Relaxed structures: SrCo2N2

One point defect at a time was put into SrCo2N2: Co vacancy; Sr vacancy; B interstitial. The perfect cell has 30 atoms. Its lattice was held, and the atoms relaxed.

A neutral Co vacancy in SrCo2N2 (I4/mcm), 30-atom cell, relaxed in r2SCAN:
{"group": "Fmm2", "cell": {"a": 8.485, "b": 24.934, "c": 8.485}, "sites": [["Co", "4a", 0, 0, 0.8906], ["Co", "8c", 0, 0.1647, 0.6316], ["Co", "8c", 0, 0.1656, 0.3662], ["Co", "8d", 0.1276, 0, 0.5139], ["Co", "16e", 0.1328, 0.1648, 0.9979], ["N", "4a", 0, 0, 0.3497], ["N", "4a", 0, 0, 0.6824], ["N", "8c", 0, 0.1644, 0.1618], ["N", "8c", 0, 0.1652, 0.835], ["N", "8d", 0.1799, 0, 0.9724], ["N", "16e", 0.1634, 0.1652, 0.4989], ["Sr", "8b", 0.25, 0.25, 0.2462], ["Sr", "16e", 0.2366, 0.0788, 0.2508]]}

A neutral Co vacancy in SrCo2N2 (I4/mcm), 30-atom cell, relaxed in PBEsol:
{"group": "Fmm2", "cell": {"a": 8.462, "b": 24.673, "c": 8.462}, "sites": [["Co", "4a", 0, 0, 0.1105], ["Co", "8c", 0, 0.1646, 0.3682], ["Co", "8c", 0, 0.1656, 0.6339], ["Co", "8d", 0.1278, 0, 0.4864], ["Co", "16e", 0.1329, 0.1648, 0.002], ["N", "4a", 0, 0, 0.3181], ["N", "4a", 0, 0, 0.6511], ["N", "8c", 0, 0.1645, 0.8383], ["N", "8c", 0, 0.1651, 0.1646], ["N", "8d", 0.1794, 0, 0.0276], ["N", "16e", 0.1631, 0.1652, 0.5011], ["Sr", "8b", 0.25, 0.25, 0.2539], ["Sr", "16e", 0.2369, 0.0787, 0.7486]]}

A neutral Co vacancy in SrCo2N2 (I4/mcm), 30-atom cell, relaxed in r2SCAN+rVV10:
{"group": "Fmm2", "cell": {"a": 8.474, "b": 24.627, "c": 8.474}, "sites": [["Co", "4a", 0, 0, 0.8923], ["Co", "8c", 0, 0.1643, 0.6312], ["Co", "8c", 0, 0.1659, 0.3658], ["Co", "8d", 0.1275, 0, 0.5152], ["Co", "16e", 0.1327, 0.1648, 0.9973], ["N", "4a", 0, 0, 0.3502], ["N", "4a", 0, 0, 0.684], ["N", "8c", 0, 0.1646, 0.8345], ["N", "8c", 0, 0.165, 0.1614], ["N", "8d", 0.1799, 0, 0.9744], ["N", "16e", 0.1634, 0.1652, 0.4985], ["Sr", "8b", 0.25, 0.25, 0.2449], ["Sr", "16e", 0.2356, 0.0788, 0.2507]]}

A neutral Sr vacancy in SrCo2N2 (I4/mcm), 30-atom cell, relaxed in r2SCAN:
{"group": "I422", "cell": {"a": 6.0, "c": 24.934}, "sites": [["Co", "8j", 0.1325, 0.3675, 0.25], ["Co", "16k", 0.1312, 0.3667, 0.584], ["N", "8j", 0.1635, 0.3365, 0.75], ["N", "16k", 0.1615, 0.3342, 0.085], ["Sr", "2a", 0, 0, 0], ["Sr", "4e", 0, 0, 0.1656], ["Sr", "4e", 0, 0, 0.3352]]}

A neutral Sr vacancy in SrCo2N2 (I4/mcm), 30-atom cell, relaxed in PBEsol:
{"group": "I422", "cell": {"a": 5.983, "c": 24.673}, "sites": [["Co", "8j", 0.1326, 0.3674, 0.25], ["Co", "16k", 0.1317, 0.3669, 0.5841], ["N", "8j", 0.1633, 0.3367, 0.75], ["N", "16k", 0.1617, 0.335, 0.085], ["Sr", "2a", 0, 0, 0], ["Sr", "4e", 0, 0, 0.1656], ["Sr", "4e", 0, 0, 0.3354]]}

A neutral Sr vacancy in SrCo2N2 (I4/mcm), 30-atom cell, relaxed in r2SCAN+rVV10:
{"group": "I422", "cell": {"a": 5.992, "c": 24.627}, "sites": [["Co", "8j", 0.1325, 0.3675, 0.25], ["Co", "16k", 0.1309, 0.3664, 0.5833], ["N", "8j", 0.1636, 0.3364, 0.75], ["N", "16k", 0.1613, 0.334, 0.0844], ["Sr", "2a", 0, 0, 0], ["Sr", "4e", 0, 0, 0.1654], ["Sr", "4e", 0, 0, 0.3354]]}

A neutral B interstitial in SrCo2N2 (I4/mcm), 30-atom cell, relaxed in r2SCAN:
31
Lattice="0 6.0001 0 6.0001 0 0 -3 -3 -12.4669" pbc="T T T"
N -1.972 1.125 -12.327
Co -0.723 2.373 -12.022
Sr -0.08 -0.264 -10.396
Sr 2.639 3.016 -10.396
B -0.581 2.515 -10.036
N -1.233 1.865 -8.966
Co 3.569 0.666 -8.39
Co 0.638 2.143 -8.403
Co -0.953 3.734 -8.403
N 3.767 -1.098 -8.253
N 1.806 0.863 -8.253
Co 2 -0.903 -8.137
N 0.776 3.872 -7.928
Sr -0.173 -0.078 -6.227
Sr 2.826 2.923 -6.227
N 3.924 1.021 -4.28
N 0.923 2.057 -4.151
Co -0.852 2.244 -4.231
N 4.96 4.019 -4.152
Co 3.741 -0.752 -4.145
Co 2.152 0.838 -4.144
Co 0.737 3.834 -4.071
N 1.965 -0.938 -4.014
Sr 0.1 0.123 -2.064
Sr 3.026 3.197 -2.065
Co 3.817 0.915 -0.261
N 5.046 2.142 -0.272
N 2.051 1.139 -0.066
Co 0.822 2.341 -0.056
Co 5.244 3.919 -0.056
N 4.042 5.149 -0.066

A neutral B interstitial in SrCo2N2 (I4/mcm), 30-atom cell, relaxed in PBEsol:
31
Lattice="0 5.9833 0 5.9833 0 0 -2.9916 -2.9916 -12.3366" pbc="T T T"
N -1.968 1.121 -12.184
Co -0.723 2.365 -11.914
Sr -0.072 -0.255 -10.287
Sr 2.641 3.016 -10.288
B -0.574 2.513 -9.941
N -1.229 1.859 -8.869
Co 3.559 0.664 -8.306
Co 0.634 2.13 -8.309
Co -0.958 3.722 -8.309
N 3.752 -1.098 -8.161
N 1.797 0.856 -8.16
Co 1.99 -0.905 -8.046
N 0.769 3.856 -7.848
Sr -0.181 -0.081 -6.165
Sr 2.814 2.907 -6.165
N 3.911 1.016 -4.259
Co -0.85 2.238 -4.196
Co 3.73 -0.75 -4.102
Co 2.145 0.836 -4.101
N 0.919 2.053 -4.107
N 4.948 4.007 -4.109
N 1.961 -0.934 -3.951
Co 0.736 3.825 -4.023
Sr 0.103 0.13 -2.04
Sr 3.024 3.192 -2.04
Co 3.808 0.913 -0.26
N 5.035 2.14 -0.282
N 2.046 1.134 -0.061
Co 0.822 2.335 -0.055
Co 5.23 3.911 -0.056
N 4.029 5.134 -0.062

A neutral B interstitial in SrCo2N2 (I4/mcm), 30-atom cell, relaxed in r2SCAN+rVV10:
31
Lattice="0 5.9922 0 5.9922 0 0 -2.9961 -2.9961 -12.3135" pbc="T T T"
N -1.977 1.116 -12.18
Co -0.73 2.362 -11.891
Sr -0.068 -0.259 -10.271
Sr 2.641 3.025 -10.271
B -0.576 2.516 -9.916
N -1.227 1.866 -8.844
Co 3.568 0.668 -8.282
Co 0.641 2.146 -8.289
Co -0.946 3.734 -8.289
N 3.766 -1.093 -8.146
N 1.806 0.866 -8.146
Co 2.001 -0.898 -8.033
N 0.78 3.872 -7.816
Sr -0.167 -0.06 -6.149
Sr 2.84 2.926 -6.149
N 3.92 1.021 -4.215
Co -0.85 2.243 -4.17
Co 3.736 -0.749 -4.093
Co 2.15 0.837 -4.094
N 0.923 2.055 -4.1
N 4.954 4.016 -4.098
N 1.962 -0.937 -3.977
Co 0.737 3.83 -4.028
Sr 0.096 0.109 -2.041
Sr 3.008 3.188 -2.041
Co 3.804 0.905 -0.27
N 5.03 2.13 -0.267
N 2.039 1.129 -0.079
Co 0.812 2.33 -0.056
Co 5.228 3.904 -0.055
N 4.03 5.133 -0.078
